Relaxed structures: BaCr2As2

Films of BaCr2As2 with (101) faces were cut to different thicknesses. Each has the bulk's composition, and bare surfaces. Indices refer to the conventional cell of the ordered crystal (I4/mmm). The in-plane lattice was held at the bulk's, and all atoms relaxed.

BaCr2As2 (I4/mmm), spin-polarized, not the ground state, relaxed in PBEsol (Quantum ESPRESSO):
{"group": "I4/mmm", "cell": {"a": 4.031, "c": 12.848}, "sites": [["As", "4e", 0, 0, 0.354], ["Ba", "2a", 0, 0, 0], ["Cr", "4d", 0, 0.5, 0.25]]}

The (101) surface of BaCr2As2 (I4/mmm), 3.8 Å film, spin-polarized, not the ground state, relaxed in PBEsol (Quantum ESPRESSO):
5
Lattice="4.0308 0 0 -2.0154 6.733 0 0 0 15.7109" pbc="T T F"
As 2.015 0.991 6.59
Cr 0 2.302 6.857
Ba 2.015 5.546 7.855
Cr 2.015 2.058 8.854
As 0 3.368 9.121

The (101) surface of BaCr2As2 (I4/mmm), 7.6 Å film, spin-polarized, not the ground state, relaxed in PBEsol (Quantum ESPRESSO):
10
Lattice="4.0308 0 0 -2.0154 6.733 0 0 0 19.5358" pbc="T T F"
As 2.015 1.126 6.52
Cr 0 2.335 6.954
Ba 2.015 5.609 7.784
Cr 2.015 1.879 8.865
As 0 3.221 9.232
As 0 6.685 10.304
Cr 0 1.294 10.67
Ba 2.015 4.297 11.752
Cr 2.015 0.838 12.581
As 0 2.047 13.016

The (101) surface of BaCr2As2 (I4/mmm), 11.5 Å film, spin-polarized, not the ground state, relaxed in PBEsol (Quantum ESPRESSO):
15
Lattice="4.0308 0 0 -2.0154 6.733 0 0 0 23.3608" pbc="T T F"
As 2.015 1.099 6.506
Cr 0 2.311 6.935
Ba 2.015 5.609 7.802
Cr 2.015 1.888 8.838
As 0 3.204 9.211
As 2.015 0.005 10.33
Cr 0 1.299 10.71
Ba 2.015 4.36 11.68
Cr 2.015 0.687 12.651
As 0 1.981 13.031
As 0 5.516 14.15
Cr 0 0.098 14.522
Ba 2.015 3.111 15.559
Cr 0 6.409 16.425
As 0 0.887 16.855
